W3CrCu2B (Fd-3m)

The starting structure is that of W4Co2C (Fd-3m), with the W on one of its sites replaced by Cr, C replaced by B, and Co replaced by Cu.

Method
VASP relaxed the atoms and the lattice in PBE, with PBE PAW potentials (B, Cr_pv, Cu, W_sv), a 520 eV cutoff, Gaussian smearing of 0.1 eV and 4×4×4 k-points along the computed cell's own vectors. The spins are collinear and spin–orbit coupling is left out, so no moment has an orbital part. An atom's moment is the part within a sphere round it, so the atoms' moments needn't add up to the cell's. In a test, such moments on V to Ni lay typically 0.2 to 0.4 μB from measured ordered moments. In a test, a search of spin orders like the one below ended with antiparallel spins for three in four known antiferromagnets, and with parallel ones for seven in eight ferromagnets.

Computing times, on virtual CPUs of a shared server
Method | k-points | Work | Runs | Total CPU time
PBE (VASP) | 4×4×4 | 1 cell of 28 atoms, relaxed | 4 | 4.6 h
A total includes any relaxation, mostly from another method's geometry, and further runs for band edges, spin states, other properties or references, whose cells and meshes can differ.

The PBE formation energy is against the pure elements, each relaxed by the same method, and has no fitted corrections. In a test on known compounds, such values lay typically 0.05 eV per atom from measured enthalpies, and over 0.18 in one case of ten.

Results
Net spin moment of the 28-atom cell: PBE gives 1.92 μB
Formation energy: PBE gives 0.127 eV/atom
Volume: PBE gives 12.93 Å³ per atom

In PBE the state given has parallel spins, and no gap or one of under 0.1 eV. Its spins started with sizes of 3 μB on Cr. The crystal was first relaxed from a start with parallel spins, and two other patterns of signs were then tried at that geometry. The first state is the one given. The nearest other had no atom with a moment of 0.1 μB or more, with a net moment of 0.00 μB for this cell, and lay 12 meV per atom of Cr above it. An order that wasn't tried may lie lower. The relaxation kept the symmetry of the atoms and their starting spins. Any distortions of under 0.02 Å were then averaged out.

As the formation energy is positive, the crystal is unstable against its elements in this method.

Structure
The crystal is cubic, Fd-3m (No. 227, origin choice 1), with a = 11.314 Å. These and the sites are of the conventional cell, and the computed one has 28 atoms.

Element | Site | Position | Spin moment in PBE (μB)
B | 16d | 0.1250, 0.1250, 0.6250 | 0.00
Cr | 16c | 0.1250, 0.1250, 0.1250 | 0.59
Cu | 32e | 0.1661, 0.1661, 0.3339 | 0.02
W | 48f | 0, 0, 0.2956 | −0.04